Relaxed structures: ZrTi2Te6

Sheets with different numbers of (0001) layers were taken from layered ZrTi2Te6, stacked as in the bulk. Each sheet stands free in vacuum, and its atoms and in-plane lattice relaxed.

ZrTi2Te6 (P-31m), relaxed in rev-vdW-DF2 (Quantum ESPRESSO):
{"group": "P-31m", "cell": {"a": 6.651, "c": 6.571}, "sites": [["Te", "6k", 0, 0.3444, 0.2632], ["Ti", "2c", "1/3", "2/3", 0], ["Zr", "1a", 0, 0, 0]]}

A sheet of ZrTi2Te6 (P-31m), 1 layer, relaxed in r2SCAN+rVV10 (VASP):
9
Lattice="6.6848 0 0 -3.3424 5.7892 0 0 0 16.5021" pbc="T T F"
Te 4.378 0 6.524
Te 1.153 1.997 6.524
Te -2.189 3.792 6.524
Zr 0 0 8.251
Ti 3.342 1.93 8.251
Ti 0 3.859 8.251
Te 2.306 0 9.978
Te -1.153 1.997 9.978
Te 2.189 3.792 9.978

A sheet of ZrTi2Te6 (P-31m), 1 layer, relaxed in rev-vdW-DF2 (Quantum ESPRESSO):
9
Lattice="6.6134 0 0 -3.3067 5.7274 0 0 0 16.5021" pbc="T T F"
Te 4.331 0 6.502
Te 1.141 1.976 6.502
Te -2.166 3.751 6.502
Zr 0 0 8.251
Ti 3.307 1.909 8.251
Ti 0 3.818 8.251
Te 2.282 0 10
Te -1.141 1.976 10
Te 2.166 3.751 10

A sheet of ZrTi2Te6 (P-31m), 2 layers, relaxed in r2SCAN+rVV10 (VASP):
18
Lattice="6.6869 0 0 -3.3434 5.791 0 0 0 23.0736" pbc="T T F"
Te 4.371 0 6.449
Te 1.158 2.005 6.449
Te -2.186 3.786 6.449
Zr 0 0 8.159
Ti 3.343 1.93 8.191
Ti 0 3.861 8.191
Te 2.296 0 9.899
Te -1.148 1.988 9.899
Te 2.196 3.803 9.899
Te 4.391 0 13.175
Te 1.148 1.988 13.175
Te -2.196 3.803 13.175
Zr 0 0 14.914
Ti 3.343 1.93 14.882
Ti 0 3.861 14.882
Te 2.316 0 16.624
Te -1.158 2.005 16.624
Te 2.186 3.786 16.624

A sheet of ZrTi2Te6 (P-31m), 2 layers, relaxed in rev-vdW-DF2 (Quantum ESPRESSO):
18
Lattice="6.62 0 0 -3.31 5.7331 0 0 0 23.0736" pbc="T T F"
Te 4.326 0 6.458
Te 1.147 1.987 6.458
Te -2.163 3.746 6.458
Zr 0 0 8.187
Ti 3.31 1.911 8.225
Ti 0 3.822 8.225
Te 2.271 0 9.949
Te -1.136 1.967 9.949
Te 2.174 3.766 9.949
Te 4.349 0 13.125
Te 1.136 1.967 13.125
Te -2.174 3.766 13.125
Ti 3.31 1.911 14.849
Ti 0 3.822 14.849
Zr 0 0 14.887
Te 2.294 0 16.616
Te -1.147 1.987 16.616
Te 2.163 3.746 16.616
